Relaxed structures: K2MnS2

The amount of Ba in K2MnS2 was varied, by putting it in place of one K atom in cells of 20 and 10 atoms. In each cell the atoms and the lattice relaxed.

K2MnS2 (Ibam), spin-polarized, relaxed in PBEsol (GPAW):
{"group": "Ibam", "cell": {"a": 6.787, "b": 12.514, "c": 6.174}, "sites": [["K", "8j", 0.16, 0.353, 0.5], ["Mn", "4a", 0, 0, 0.25], ["S", "8j", 0.1944, 0.103, 0.5]]}

Ba substituting for K in K2MnS2 (Ibam), 12.5% Ba, spin-polarized, relaxed in PBEsol (GPAW):
20
Lattice="3.3738 -6.2641 -3.0174 -3.4222 -6.297 3.0314 -6.8037 -0.0192 -6.0573" pbc="T T T"
Mn -3.451 -6.223 -7.599
K -5.766 -4.484 -6.083
S -4.62 -7.621 -6.026
S -2.062 -5.005 -6.043
S -5.471 -1.345 -6.03
Mn -3.453 -6.19 -4.454
K -5.676 -8.182 -3.09
K -7.953 -4.518 -3.058
K -2.34 -10.686 -2.974
S -2.06 -7.567 -3.049
S -4.809 -4.922 -2.995
K -1.085 -4.442 -2.992
Ba -4.591 -1.815 -3.012
K 1.144 -8.163 -2.949
Mn -3.457 -6.303 -1.519
S -1.38 -11.249 -0.01
K -1.068 -8.117 -0.008
S -4.881 -7.598 -0.02
S -2.094 -5.03 -0.002
Mn -3.45 -6.342 1.479

Ba substituting for K in K2MnS2 (Ibam), 25% Ba, spin-polarized, relaxed in PBEsol (GPAW):
10
Lattice="0 0 6.0132 6.6742 0.0177 0 3.3558 6.3925 3.0066" pbc="T T T"
Mn 6.61 0.066 1.415
S 1.328 1.238 3.007
K 4.45 1.891 3.007
K 7.93 4.379 3.007
S 4.692 5.056 3.007
Mn 6.61 0.066 4.598
S 5.349 1.476 6.013
K 2.237 1.831 6.013
Ba 5.525 4.609 6.013
S 8.736 5.064 6.013
